CsKO8Br2 (R-3m)

This crystal was built from CsKO8Cl2 (R-3m) by replacing Cl by Br.

We optimised the atoms and lattice with plane-wave HSE06 in VASP, keeping the symmetry. For comparison we relaxed it with r2SCAN (VASP) and the machine-learned potential SevenNet-l3i5.

Computing times, on virtual CPUs of a shared Intel Xeon server
Method | k-points | One run
HSE06 (VASP) | 2×2×2 | 3 min on 2 CPUs
r2SCAN (VASP) | 6×6×6 | 4.7 min on 2 CPUs
LAK (VASP) | 6×6×6 | 11 min on 1 CPU
mTASK (VASP) | 6×6×6 | 42 min on 1 CPU
HSE06+BSE (VASP) | 5×5×5 | 20 min on 16 CPUs
SevenNet-l3i5 | n/a | under 1 s on 1 CPU
One run is the wall time to compute the 12-atom cell from scratch, at fixed geometry with those k-points, plus any analysis of its bands, orbitals and charges, which differs between methods. Semilocal runs correct the energies, forces and stresses of HSE06 (VASP) for a coarse k-mesh, and a single run's time leaves them out. The time of a method with +BSE in its name includes its semilocal bands and screening, but not the run whose gap it borrows.

The formation energy's elemental references include the Br2 molecule. The HSE06 k-mesh is coarse, which can put its gap about 0.1 eV off.

Band gap (eV): HSE06 gives 5.82, r2SCAN gives 4.09
Formation energy (eV/atom): HSE06 gives −0.378, r2SCAN gives −0.477, SevenNet-l3i5 gives −0.411
Volume per atom (Å³): HSE06 gives 19.62, r2SCAN gives 18.42, SevenNet-l3i5 gives 20.27
Bulk modulus (GPa): HSE06 gives 12, r2SCAN gives 16, SevenNet-l3i5 gives 13
Harmonic-mean electron mass (m_e): r2SCAN gives 0.815

In HSE06 the gap is nearly direct; the valence edge is mainly O p; the conduction edge is mainly O p and Br s. mTASK in the program VASP disagrees on the harmonic-mean electron mass, giving 1.505 m_e. Excitons were added by the Bethe-Salpeter equation (HSE06+BSE, in VASP), on PBEsol bands moved rigidly to the gap of HSE06. In tests, such excitons' binding energies lay up to 35% above those of published calculations. The ions are held still. In a polar crystal their screening weakens the real binding, at times severalfold if it is well under 1 eV. HSE06's gap is often 1 to 3 eV too narrow in a wide-gap crystal, and about 1 eV in a thin film, which puts the excitons too low by as much, and an index up to 15% too high. In HSE06+BSE, the lowest direct exciton's binding energy is 3.43 eV and the lowest bright exciton's energy is 4.43 eV. The binding energy counts from the smallest direct gap, and that exciton is dark or weak.

At 0 K, PBEsol in the program VASP finds a vibration that is very soft or unstable.

The crystal is trigonal (R-3m). Its primitive cell in extended XYZ format, in Å:
12
Lattice="-6.0816 0 0 3.0408 -5.2668 0 3.0408 1.7556 7.3491" pbc="T T T"
O 0 0 3.504
O 0 -3.511 3.845
O 1.317 -0.76 5.666
O -1.317 -2.751 1.683
O 3.041 -3.746 5.666
O -3.041 0.235 1.683
O -1.317 -0.76 5.666
O 1.317 -2.751 1.683
Br 0 0 5.118
Br 0 -3.511 2.231
K 3.041 -1.756 3.675
Cs 0 0 0